Tetragonal MgVRu2 from first principles

The starting structure is a calculated one from the Alexandria database (agm001121689).

Method
Structure relaxed by r2SCAN in our DFT code. Also run on that structure: the hybrid HSE06 (our DFT code). Relaxed separately: PBEsol (our DFT code) and the machine-learned potential PET-MAD-S 1.6.

Computing times, on virtual CPUs of a shared AMD EPYC server
Method | k-points | One run
r2SCAN (our DFT code) | 13×13×6 | 38 s on 1 CPU
r2SCAN (VASP) | 13×13×6 | not given
PBEsol (our DFT code) | 13×13×6 | 28 s on 1 CPU
TM (VASP) | 13×13×6 | not given
r2SCAN+rVV10 (our DFT code) | 13×13×6 | 50 s on 1 CPU
HSE06 (our DFT code) | 12×12×6 | 37 s on 4 CPUs
HISS (our DFT code) | 12×12×6 | 48 s on 4 CPUs
PET-MAD-S 1.6 | n/a | under 1 s on 1 CPU
One run is the wall time to compute the 4-atom cell from scratch, at fixed geometry with those k-points, plus any analysis of its bands, orbitals and charges, which differs between methods.

The Fermi velocity is from interpolated bands, which at times puts it 10 to 20% too low. HSE06 tends to make a metal's bands too wide and its moments too large, so a GGA is often nearer to measurement. The density of states is a broadened average over interpolated bands, and can be 20% or more from the value at the Fermi level itself.

Properties
Property | r2SCAN | HSE06 | PBEsol | PET-MAD-S 1.6
Formation energy (eV/atom) | −0.274 | n/a | −0.185 | −0.293
Volume per atom (Å³) | 14.07 | n/a | 13.90 | 14.08
Bulk modulus (GPa) | n/a | n/a | 179 | 170
Density of states at E_F (states/eV per atom) | 0.65 | 0.45 | 0.69 | n/a
Shear modulus (GPa) | n/a | n/a | 85 | 74
Debye temperature from elasticity (K) | n/a | n/a | 442 | 414
Highest phonon at Γ (cm⁻¹) | n/a | n/a | 332 | 345
Mean Fermi velocity (10⁵ m/s) | 4.0 | 5.2 | 3.8 | n/a

It has no band gap in r2SCAN, and the states at the Fermi level are mainly Ru d. It has none in HSE06 or HISS either.

Stability
At 0 K, PBEsol finds no imaginary vibration at the zone centre.

Structure
data_MgVRu2
_symmetry_space_group_name_H-M 'P4/mmm'
_symmetry_Int_Tables_number 123
_cell_length_a 2.997
_cell_length_b 2.997
_cell_length_c 6.268
_cell_angle_alpha 90
_cell_angle_beta 90
_cell_angle_gamma 90
loop_
_atom_site_label
_atom_site_fract_x
_atom_site_fract_y
_atom_site_fract_z
Mg1 0 0 0
V1 0 0 0.5
Ru1 0.5 0.5 0.2734